Crystal record: Bi2OSe2 (Cmc21)

This crystal was built from Bi2OS2 (Cmc21) by replacing S by Se.

Structure relaxed by r2SCAN in our DFT code. Also run on that structure: the hybrid HSE06 (our DFT code).

Computing times, on virtual CPUs of a shared AMD EPYC server
Method | k-points | One run
r2SCAN (our DFT code) | 7×4×7 | 3 min on 1 CPU
mBEEF (VASP) | 7×4×7 | not given
revTPSS (VASP) | 7×4×7 | not given
HSE06 (our DFT code) | 4×2×4 | 80 s on 2 CPUs
Hartree-Fock (our DFT code) | 4×2×4 | 3.5 min on 2 CPUs
One run is the wall time to compute the 10-atom cell from scratch, at fixed geometry with those k-points, plus any analysis of its bands, orbitals and charges, which differs between methods.

Spin-orbit coupling is left out of the properties listed below, though the crystal holds Bi. For the thermal conductivity, force constants were fitted to randomly displaced supercells, with k-meshes of their own, for the phonons' Boltzmann equation with three-phonon, four-phonon and isotope scattering. The crystal is perfect, ordered and at its 0 K volume, and conduction and scattering by electrons are left out. With r2SCAN or PBEsol, half of about 90 measured crystals came within a fifth and nine in ten within a factor of 2, not counting the softest and most anharmonic, for which no value is given. Heat that tunnels between modes is added, by Wigner's formula. Where vibrations are sensitive to thermal motion, as here, PBEsol has typically come out a sixth too low. A learned potential lacks long-range dipole forces, and is typically 10 to 25% from DFT.

{"space_group": "Cmc21 (No. 36)", "abc_angstrom": [4.017, 15.819, 7.905], "angles": [90, 90, 90], "sites": [["O", "4a", 0, 0.103, 0.2751], ["Se", "4a", 0, 0.2932, 0.4991], ["Se", "4a", 0, 0.4506, 0.1397], ["Bi", "4a", 0, 0.0587, 0.0151], ["Bi", "4a", 0, 0.6684, 0.3563]]}

Property | r2SCAN | HSE06
Band gap (eV) | 1.34 | 1.60
Formation energy (eV/atom) | −0.677 | n/a
Volume per atom (Å³) | 25.12 | n/a
Mean lattice thermal conductivity at 300 K (W/(m K)) | 0.75 | n/a

In r2SCAN the gap is indirect; the valence edge is mainly Se p; the conduction edge is mainly Bi p. Hartree-Fock typically makes a semiconductor's gap 5.9 eV too wide. Hartree-Fock in our DFT code disagrees on the band gap, giving 6.47 eV. LDA in the program VASP disagrees on the volume per atom, giving 23.25 Å³.

At 0 K, r2SCAN finds no imaginary vibration at the zone centre.